Relaxed structures: Ti2CrN3

In Ti2CrN3, one Cr atom in 4 was replaced by Nb, Sn or W. All runs used one cell of 24 atoms, in which the atoms and the lattice relaxed.

Nb substituting for Cr in Ti2CrN3 (P-3m1), 1 in 4, spin-polarized, relaxed in PBEsol (VASP):
{"group": "P-3m1", "cell": {"a": 5.94, "c": 7.23}, "sites": [["Cr", "3e", 0, 0.5, 0], ["N", "1b", 0, 0, 0.5], ["N", "2d", "1/3", "2/3", 0.1578], ["N", "3f", 0, 0.5, 0.5], ["N", "6i", 0.1706, 0.3411, 0.8354], ["Nb", "1a", 0, 0, 0], ["Ti", "2d", "1/3", "2/3", 0.6698], ["Ti", "6i", 0.1687, 0.3373, 0.3355]]}

Sn substituting for Cr in Ti2CrN3 (P-3m1), 1 in 4, spin-polarized, relaxed in PBEsol (VASP):
{"group": "P-3m1", "cell": {"a": 5.993, "c": 7.248}, "sites": [["Cr", "3e", 0, 0.5, 0], ["N", "1b", 0, 0, 0.5], ["N", "2d", "1/3", "2/3", 0.1585], ["N", "3f", 0, 0.5, 0.5], ["N", "6i", 0.1707, 0.3414, 0.8356], ["Sn", "1a", 0, 0, 0], ["Ti", "2d", "1/3", "2/3", 0.6639], ["Ti", "6i", 0.1713, 0.3426, 0.34]]}

W substituting for Cr in Ti2CrN3 (P-3m1), 1 in 4, spin-polarized, relaxed in PBEsol (VASP):
{"group": "P321", "cell": {"a": 5.927, "c": 7.205}, "sites": [["Cr", "3f", 0, 0.472, 0.5], ["N", "1a", 0, 0, 0], ["N", "2d", "1/3", "2/3", 0.6553], ["N", "3e", 0, 0.4985, 0], ["N", "6g", 0.1598, 0.8198, 0.3379], ["Ti", "2d", "1/3", "2/3", 0.1661], ["Ti", "6g", 0.1683, 0.3373, 0.833], ["W", "1b", 0, 0, 0.5]]}
